Relaxed structures: Sc4OsCl4

Films of Sc4OsCl4 were cut with (001) or (110) faces. Each has the bulk's composition, and bare surfaces. The in-plane lattice was held at the bulk's, and all atoms relaxed.

Sc4OsCl4 (C2/c), relaxed in r2SCAN (VASP):
{"group": "C2/c", "cell": {"a": 11.41, "b": 11.273, "c": 6.149, "beta": 90.75}, "sites": [["Cl", "8f", 0.1206, 0.303, 0.1017], ["Cl", "8f", 0.194, 0.3866, 0.6025], ["Os", "4e", 0, 0.0097, 0.75], ["Sc", "8f", 0.0774, 0.1823, 0.4842], ["Sc", "8f", 0.1804, 0.0772, 0.0137]]}

Sc4OsCl4 (C2/c), relaxed in PBEsol (Quantum ESPRESSO):
{"group": "C2/c", "cell": {"a": 11.303, "b": 11.144, "c": 6.05, "beta": 90.78}, "sites": [["Cl", "8f", 0.1202, 0.3028, 0.1022], ["Cl", "8f", 0.1952, 0.3868, 0.6035], ["Os", "4e", 0, 0.009, 0.75], ["Sc", "8f", 0.0782, 0.1832, 0.4845], ["Sc", "8f", 0.1812, 0.0781, 0.0125]]}

The (001) surface of Sc4OsCl4 (C2/c), 12.1 Å film, relaxed in r2SCAN (VASP):
36
Lattice="8.0182 0.0066 0 -0.1038 8.0175 0 0 0 24.9399" pbc="T T F"
Cl 2.429 0.887 4.841
Sc 0.78 1.829 6.499
Sc 2.226 7.066 6.586
Cl 6.782 3.148 6.795
Cl 4.479 6.376 7.376
Os 0.641 0.004 8.17
Cl 1.801 3.537 8.564
Sc 6.233 7.238 9.085
Sc 7.398 2.173 9.27
Cl 4.871 1.556 9.567
Sc 2.314 1.096 9.65
Sc 1.084 5.975 9.675
Cl 6.734 4.73 9.819
Os 0.209 0.175 11.005
Cl 4.39 6.666 11.567
Cl 1.522 4.649 11.996
Sc 5.888 0.878 12.177
Sc 7.049 6.018 12.227
Sc 0.744 2.125 12.713
Sc 1.905 7.266 12.763
Cl 6.271 3.494 12.944
Cl 3.403 1.477 13.373
Os 7.584 7.969 13.935
Cl 1.059 3.413 15.121
Sc 6.709 2.169 15.265
Sc 5.479 7.048 15.29
Cl 2.922 6.588 15.373
Sc 0.395 5.971 15.67
Sc 1.56 0.906 15.855
Cl 5.992 4.607 16.376
Os 7.256 0.122 16.77
Cl 3.314 1.768 17.564
Cl 1.012 4.995 18.145
Sc 5.567 1.077 18.354
Sc 7.013 6.315 18.441
Cl 5.365 7.256 20.099

The (001) surface of Sc4OsCl4 (C2/c), 12.1 Å film, relaxed in PBEsol (Quantum ESPRESSO):
36
Lattice="7.9367 -0.0014 0 -0.1108 7.9359 0 0 0 24.9399" pbc="T T F"
Cl 2.299 0.831 4.879
Sc 0.821 1.854 6.603
Sc 2.192 7.001 6.649
Cl 6.731 3.105 6.902
Cl 4.375 6.308 7.508
Os 0.608 0.011 8.224
Cl 1.773 3.473 8.621
Sc 6.104 7.169 9.204
Sc 7.333 2.152 9.332
Cl 4.836 1.562 9.63
Sc 2.311 1.053 9.69
Sc 1.033 5.915 9.685
Cl 6.651 4.679 9.857
Os 0.201 0.17 11.029
Cl 4.347 6.617 11.531
Cl 1.485 4.613 11.983
Sc 5.81 0.878 12.197
Sc 6.961 5.937 12.233
Sc 0.745 2.116 12.707
Sc 1.895 7.175 12.743
Cl 6.221 3.44 12.957
Cl 3.359 1.436 13.409
Os 7.505 7.883 13.91
Cl 1.055 3.374 15.083
Sc 6.673 2.138 15.255
Cl 2.87 6.491 15.31
Sc 5.395 7 15.25
Sc 0.372 5.9 15.608
Sc 1.602 0.884 15.736
Cl 5.933 4.58 16.319
Os 7.208 0.106 16.716
Cl 3.33 1.745 17.432
Cl 0.975 4.948 18.038
Sc 5.514 1.052 18.291
Sc 6.885 6.199 18.337
Cl 5.407 7.222 20.061

The (110) surface of Sc4OsCl4 (C2/c), 15.9 Å film, relaxed in r2SCAN (VASP):
36
Lattice="6.1503 0.0012 0 -0.0784 8.0178 0 0 0 27.6361" pbc="T T F"
Cl 0.575 6.591 6.392
Cl 2.567 1.412 6.47
Sc 0.181 0.745 7.774
Sc 2.929 7.144 7.757
Cl 5.574 3.258 8.181
Cl 2.491 4.565 8.297
Sc 0.111 5.853 8.922
Sc 3.218 1.979 8.961
Os 4.622 7.842 9.743
Os 1.544 7.992 9.896
Sc 3.03 5.837 10.633
Sc 6.125 1.964 10.666
Cl 3.778 3.283 11.241
Cl 0.693 4.521 11.312
Sc 3.271 0.713 11.898
Sc -0.053 7.042 11.873
Cl 5.618 1.314 13.214
Cl 3.763 6.311 13.172
Cl 0.693 6.376 14.422
Cl 2.548 1.379 14.464
Sc 3.04 6.977 15.738
Sc 0.214 0.646 15.763
Cl 5.619 3.169 16.324
Cl 2.533 4.407 16.395
Sc 3.281 1.853 17.003
Sc 0.187 5.726 16.97
Os 4.689 7.716 17.74
Os 1.611 7.866 17.893
Sc 0.051 1.836 18.714
Sc 3.093 5.711 18.675
Cl 3.821 3.125 19.339
Cl 0.738 4.432 19.455
Sc 3.383 0.546 19.879
Sc -0.019 6.944 19.862
Cl 5.737 1.099 21.244
Cl 3.745 6.278 21.166

The (110) surface of Sc4OsCl4 (C2/c), 15.9 Å film, relaxed in PBEsol (Quantum ESPRESSO):
36
Lattice="6.0506 0.0007 0 -0.0778 7.9363 0 0 0 27.6361" pbc="T T F"
Cl 2.521 1.4 6.545
Cl 0.568 6.522 6.471
Sc 0.173 0.741 7.821
Sc 2.886 7.071 7.805
Cl 5.479 3.22 8.254
Cl 2.448 4.526 8.353
Sc 3.157 1.974 9.008
Sc 0.11 5.784 8.97
Os 4.548 7.77 9.786
Os 1.52 7.91 9.928
Sc 6.028 1.962 10.693
Sc 2.989 5.767 10.662
Cl 3.719 3.245 11.269
Cl 0.685 4.492 11.327
Sc 3.217 0.708 11.928
Sc -0.045 6.976 11.905
Cl 5.526 1.301 13.213
Cl 3.705 6.259 13.165
Cl 0.683 6.31 14.423
Cl 2.504 1.352 14.471
Sc 0.203 0.634 15.731
Sc 2.992 6.903 15.708
Cl 5.524 3.12 16.309
Cl 2.49 4.366 16.367
Sc 0.181 5.649 16.943
Sc 3.22 1.845 16.974
Os 4.611 7.638 17.708
Os 1.583 7.777 17.851
Sc 3.051 5.638 18.628
Sc 0.048 1.826 18.666
Cl 3.761 3.086 19.283
Cl 0.729 4.391 19.382
Sc 3.323 0.54 19.831
Sc -0.014 6.869 19.815
Cl 3.688 6.212 21.091
Cl 5.641 1.09 21.165
